Relaxed structures: GaBNP

In GaBNP, every Ga atom was replaced by Al or In. Each began in the structure of GaBNP, and the atoms and the lattice relaxed within its symmetry.

GaBNP (P-6m2), unstable to distortion according to a learned potential, relaxed in r2SCAN+D3(BJ) (our DFT code):
{"group": "P-6m2", "cell": {"a": 3.189, "c": 7.166}, "sites": [["B", "1b", 0, 0, 0.5], ["Ga", "1e", "2/3", "1/3", 0], ["N", "1a", 0, 0, 0], ["P", "1d", "1/3", "2/3", 0.5]]}

GaBNP (P-6m2), unstable to distortion according to a learned potential, relaxed in rVV10 (our DFT code):
{"group": "P-6m2", "cell": {"a": 3.225, "c": 7.275}, "sites": [["B", "1b", 0, 0, 0.5], ["Ga", "1e", "2/3", "1/3", 0], ["N", "1a", 0, 0, 0], ["P", "1d", "1/3", "2/3", 0.5]]}

GaBNP (P-6m2), unstable to distortion according to a learned potential, relaxed in optB86b-vdW (VASP):
{"group": "P-6m2", "cell": {"a": 3.208, "c": 7.06}, "sites": [["B", "1b", 0, 0, 0.5], ["Ga", "1e", "2/3", "1/3", 0], ["N", "1a", 0, 0, 0], ["P", "1d", "1/3", "2/3", 0.5]]}

GaBNP (P-6m2), unstable to distortion according to a learned potential, relaxed in LDA (CP2K):
{"group": "P-6m2", "cell": {"a": 3.177, "c": 7.021}, "sites": [["B", "1b", 0, 0, 0.5], ["Ga", "1e", "2/3", "1/3", 0], ["N", "1a", 0, 0, 0], ["P", "1d", "1/3", "2/3", 0.5]]}

AlBNP (P-6m2), unstable to distortion according to a learned potential, relaxed in r2SCAN+D3(BJ) (our DFT code):
{"group": "P-6m2", "cell": {"a": 3.15, "c": 7.263}, "sites": [["Al", "1e", "2/3", "1/3", 0], ["B", "1b", 0, 0, 0.5], ["N", "1a", 0, 0, 0], ["P", "1d", "1/3", "2/3", 0.5]]}

AlBNP (P-6m2), unstable to distortion according to a learned potential, relaxed in rVV10 (our DFT code):
{"group": "P-6m2", "cell": {"a": 3.176, "c": 7.399}, "sites": [["Al", "1e", "2/3", "1/3", 0], ["B", "1b", 0, 0, 0.5], ["N", "1a", 0, 0, 0], ["P", "1d", "1/3", "2/3", 0.5]]}

AlBNP (P-6m2), unstable to distortion according to a learned potential, relaxed in optB86b-vdW (VASP):
{"group": "P-6m2", "cell": {"a": 3.17, "c": 7.114}, "sites": [["Al", "1e", "2/3", "1/3", 0], ["B", "1b", 0, 0, 0.5], ["N", "1a", 0, 0, 0], ["P", "1d", "1/3", "2/3", 0.5]]}

AlBNP (P-6m2), unstable to distortion according to a learned potential, relaxed in LDA (CP2K):
{"group": "P-6m2", "cell": {"a": 3.133, "c": 7.144}, "sites": [["Al", "1e", "2/3", "1/3", 0], ["B", "1b", 0, 0, 0.5], ["N", "1a", 0, 0, 0], ["P", "1d", "1/3", "2/3", 0.5]]}

InBNP (P-6m2), unstable to distortion according to a learned potential, relaxed in r2SCAN+D3(BJ) (our DFT code):
{"group": "P-6m2", "cell": {"a": 3.407, "c": 6.912}, "sites": [["B", "1b", 0, 0, 0.5], ["In", "1e", "2/3", "1/3", 0], ["N", "1a", 0, 0, 0], ["P", "1d", "1/3", "2/3", 0.5]]}

InBNP (P-6m2), unstable to distortion according to a learned potential, relaxed in rVV10 (our DFT code):
{"group": "P-6m2", "cell": {"a": 3.444, "c": 7.092}, "sites": [["B", "1b", 0, 0, 0.5], ["In", "1e", "2/3", "1/3", 0], ["N", "1a", 0, 0, 0], ["P", "1d", "1/3", "2/3", 0.5]]}

InBNP (P-6m2), unstable to distortion according to a learned potential, relaxed in optB86b-vdW (VASP):
{"group": "P-6m2", "cell": {"a": 3.426, "c": 6.788}, "sites": [["B", "1b", 0, 0, 0.5], ["In", "1e", "2/3", "1/3", 0], ["N", "1a", 0, 0, 0], ["P", "1d", "1/3", "2/3", 0.5]]}

InBNP (P-6m2), unstable to distortion according to a learned potential, relaxed in LDA (CP2K):
{"group": "P-6m2", "cell": {"a": 3.393, "c": 6.704}, "sites": [["B", "1b", 0, 0, 0.5], ["In", "1e", "2/3", "1/3", 0], ["N", "1a", 0, 0, 0], ["P", "1d", "1/3", "2/3", 0.5]]}

AlBNP (P-6m2), held on the lattice of GaBNP, relaxed in r2SCAN+D3(BJ) (our DFT code):
{"group": "P-6m2", "cell": {"a": 3.189, "c": 7.169}, "sites": [["Al", "1e", "2/3", "1/3", 0], ["B", "1b", 0, 0, 0.5], ["N", "1a", 0, 0, 0], ["P", "1d", "1/3", "2/3", 0.5]]}

AlBNP (P-6m2), held on the lattice of GaBNP, relaxed in rVV10 (our DFT code):
{"group": "P-6m2", "cell": {"a": 3.225, "c": 7.275}, "sites": [["Al", "1e", "2/3", "1/3", 0], ["B", "1b", 0, 0, 0.5], ["N", "1a", 0, 0, 0], ["P", "1d", "1/3", "2/3", 0.5]]}

AlBNP (P-6m2), held on the lattice of GaBNP, relaxed in optB86b-vdW (VASP):
{"group": "P-6m2", "cell": {"a": 3.208, "c": 7.053}, "sites": [["Al", "1e", "2/3", "1/3", 0], ["B", "1b", 0, 0, 0.5], ["N", "1a", 0, 0, 0], ["P", "1d", "1/3", "2/3", 0.5]]}

AlBNP (P-6m2), held on the lattice of GaBNP, relaxed in LDA (CP2K):
{"group": "P-6m2", "cell": {"a": 3.176, "c": 7.015}, "sites": [["Al", "1e", "2/3", "1/3", 0], ["B", "1b", 0, 0, 0.5], ["N", "1a", 0, 0, 0], ["P", "1d", "1/3", "2/3", 0.5]]}
